Relaxed structures: Ba3Sr

In Ba3Sr, every Sr atom was replaced by Ca, Y or La. Each began in the structure of Ba3Sr, and the atoms and the lattice relaxed within its symmetry.

Ba3Sr (Pmm2), relaxed in PBEsol (our DFT code):
{"group": "Pmm2", "cell": {"a": 4.298, "b": 7.062, "c": 7.439}, "sites": [["Ba", "1a", 0, 0, 0.9999], ["Ba", "1b", 0, 0.5, 0.335], ["Ba", "1c", 0.5, 0, 0.5009], ["Sr", "1d", 0.5, 0.5, 0.8364]]}

Ba3Sr (Pmm2), relaxed in LDA (GPAW):
{"group": "Pmm2", "cell": {"a": 4.199, "b": 6.875, "c": 7.275}, "sites": [["Ba", "1a", 0, 0, 0.0005], ["Ba", "1b", 0, 0.5, 0.3345], ["Ba", "1c", 0.5, 0, 0.5016], ["Sr", "1d", 0.5, 0.5, 0.8357]]}

Ba3Sr (Pmm2), relaxed in r2SCAN (our DFT code):
{"group": "Pmm2", "cell": {"a": 4.449, "b": 7.393, "c": 7.746}, "sites": [["Ba", "1a", 0, 0, 0.9998], ["Ba", "1b", 0, 0.5, 0.3342], ["Ba", "1c", 0.5, 0, 0.5026], ["Sr", "1d", 0.5, 0.5, 0.8357]]}

Ba3Sr (Pmm2), relaxed in mBEEF (VASP):
{"group": "Pmm2", "cell": {"a": 4.462, "b": 7.466, "c": 7.874}, "sites": [["Ba", "1a", 0, 0, 0.0056], ["Ba", "1b", 0, 0.5, 0.3283], ["Ba", "1c", 0.5, 0, 0.5079], ["Sr", "1d", 0.5, 0.5, 0.8305]]}

Ba3Sr (Pmm2), relaxed in HSE06 (our DFT code):
{"group": "Pmm2", "cell": {"a": 4.511, "b": 7.449, "c": 7.771}, "sites": [["Ba", "1a", 0, 0, 0.9977], ["Ba", "1b", 0, 0.5, 0.337], ["Ba", "1c", 0.5, 0, 0.4986], ["Sr", "1d", 0.5, 0.5, 0.839]]}

Ba3Ca (Pmm2), relaxed in PBEsol (our DFT code):
{"group": "Pmm2", "cell": {"a": 4.219, "b": 6.888, "c": 7.272}, "sites": [["Ba", "1a", 0, 0, 0.9959], ["Ba", "1b", 0, 0.5, 0.3362], ["Ba", "1c", 0.5, 0, 0.5032], ["Ca", "1d", 0.5, 0.5, 0.837]]}

Ba3Ca (Pmm2), relaxed in LDA (GPAW):
{"group": "Pmm2", "cell": {"a": 4.12, "b": 6.71, "c": 7.122}, "sites": [["Ba", "1a", 0, 0, 0.9975], ["Ba", "1b", 0, 0.5, 0.3345], ["Ba", "1c", 0.5, 0, 0.5049], ["Ca", "1d", 0.5, 0.5, 0.8354]]}

Ba3Ca (Pmm2), relaxed in r2SCAN (our DFT code):
{"group": "Pmm2", "cell": {"a": 4.339, "b": 7.175, "c": 7.59}, "sites": [["Ba", "1a", 0, 0, 0.9986], ["Ba", "1b", 0, 0.5, 0.3316], ["Ba", "1c", 0.5, 0, 0.5091], ["Ca", "1d", 0.5, 0.5, 0.8331]]}

Ba3Ca (Pmm2), relaxed in HSE06 (our DFT code):
{"group": "Pmm2", "cell": {"a": 4.426, "b": 7.252, "c": 7.603}, "sites": [["Ba", "1a", 0, 0, 0.9946], ["Ba", "1b", 0, 0.5, 0.3366], ["Ba", "1c", 0.5, 0, 0.5025], ["Ca", "1d", 0.5, 0.5, 0.8387]]}

Ba3Y (Pmm2), relaxed in PBEsol (our DFT code):
{"group": "Pmm2", "cell": {"a": 3.98, "b": 6.552, "c": 7.165}, "sites": [["Ba", "1a", 0, 0, 0.9996], ["Ba", "1b", 0, 0.5, 0.3272], ["Ba", "1c", 0.5, 0, 0.5215], ["Y", "1d", 0.5, 0.5, 0.824]]}

Ba3Y (Pmm2), relaxed in LDA (GPAW):
{"group": "Pmm2", "cell": {"a": 3.908, "b": 6.406, "c": 7.047}, "sites": [["Ba", "1a", 0, 0, 0.0006], ["Ba", "1b", 0, 0.5, 0.3265], ["Ba", "1c", 0.5, 0, 0.522], ["Y", "1d", 0.5, 0.5, 0.8232]]}

Ba3Y (Pmm2), relaxed in r2SCAN (our DFT code):
{"group": "Pmm2", "cell": {"a": 4.054, "b": 6.837, "c": 7.491}, "sites": [["Ba", "1a", 0, 0, 0.0024], ["Ba", "1b", 0, 0.5, 0.3217], ["Ba", "1c", 0.5, 0, 0.528], ["Y", "1d", 0.5, 0.5, 0.8203]]}

Ba3Y (Pmm2), relaxed in HSE06 (our DFT code):
{"group": "Pmm2", "cell": {"a": 4.105, "b": 6.942, "c": 7.508}, "sites": [["Ba", "1a", 0, 0, 0.0027], ["Ba", "1b", 0, 0.5, 0.3223], ["Ba", "1c", 0.5, 0, 0.5261], ["Y", "1d", 0.5, 0.5, 0.8211]]}

Ba3La (Pmm2), relaxed in LDA (GPAW):
{"group": "Pmm2", "cell": {"a": 3.952, "b": 6.468, "c": 7.184}, "sites": [["Ba", "1a", 0, 0, 0.0043], ["Ba", "1b", 0, 0.5, 0.3228], ["Ba", "1c", 0.5, 0, 0.523], ["La", "1d", 0.5, 0.5, 0.8222]]}

Ba3La (Pmm2), relaxed in r2SCAN (our DFT code):
{"group": "Pmm2", "cell": {"a": 4.111, "b": 6.902, "c": 7.742}, "sites": [["Ba", "1a", 0, 0, 0.0105], ["Ba", "1b", 0, 0.5, 0.3152], ["Ba", "1c", 0.5, 0, 0.5308], ["La", "1d", 0.5, 0.5, 0.8159]]}

Ba3La (Pmm2), relaxed in mBEEF (VASP):
{"group": "Pmm2", "cell": {"a": 4.128, "b": 6.953, "c": 7.842}, "sites": [["Ba", "1a", 0, 0, 0.0123], ["Ba", "1b", 0, 0.5, 0.3126], ["Ba", "1c", 0.5, 0, 0.5349], ["La", "1d", 0.5, 0.5, 0.8125]]}

Ba3La (Pmm2), relaxed in HSE06 (our DFT code):
{"group": "Pmm2", "cell": {"a": 4.204, "b": 7.04, "c": 7.659}, "sites": [["Ba", "1a", 0, 0, 0.0037], ["Ba", "1b", 0, 0.5, 0.3237], ["Ba", "1c", 0.5, 0, 0.5219], ["La", "1d", 0.5, 0.5, 0.8229]]}

Ba3La (Pmm2), held on the lattice of Ba3Sr, relaxed in PBEsol (our DFT code):
{"group": "Pmm2", "cell": {"a": 4.298, "b": 7.062, "c": 7.439}, "sites": [["Ba", "1a", 0, 0, 0.9923], ["Ba", "1b", 0, 0.5, 0.3357], ["Ba", "1c", 0.5, 0, 0.5109], ["La", "1d", 0.5, 0.5, 0.8333]]}

Ba3La (Pmm2), held on the lattice of Ba3Sr, relaxed in LDA (GPAW):
{"group": "Pmm2", "cell": {"a": 4.198, "b": 6.875, "c": 7.277}, "sites": [["Ba", "1a", 0, 0, 0.9931], ["Ba", "1b", 0, 0.5, 0.3348], ["Ba", "1c", 0.5, 0, 0.5115], ["La", "1d", 0.5, 0.5, 0.8329]]}

Ba3La (Pmm2), held on the lattice of Ba3Sr, relaxed in r2SCAN (our DFT code):
{"group": "Pmm2", "cell": {"a": 4.451, "b": 7.393, "c": 7.744}, "sites": [["Ba", "1a", 0, 0, 0.9921], ["Ba", "1b", 0, 0.5, 0.3356], ["Ba", "1c", 0.5, 0, 0.511], ["La", "1d", 0.5, 0.5, 0.8335]]}

Ba3La (Pmm2), held on the lattice of Ba3Sr, relaxed in HSE06 (our DFT code):
{"group": "Pmm2", "cell": {"a": 4.517, "b": 7.447, "c": 7.759}, "sites": [["Ba", "1a", 0, 0, 0.988], ["Ba", "1b", 0, 0.5, 0.3409], ["Ba", "1c", 0.5, 0, 0.5075], ["La", "1d", 0.5, 0.5, 0.8359]]}
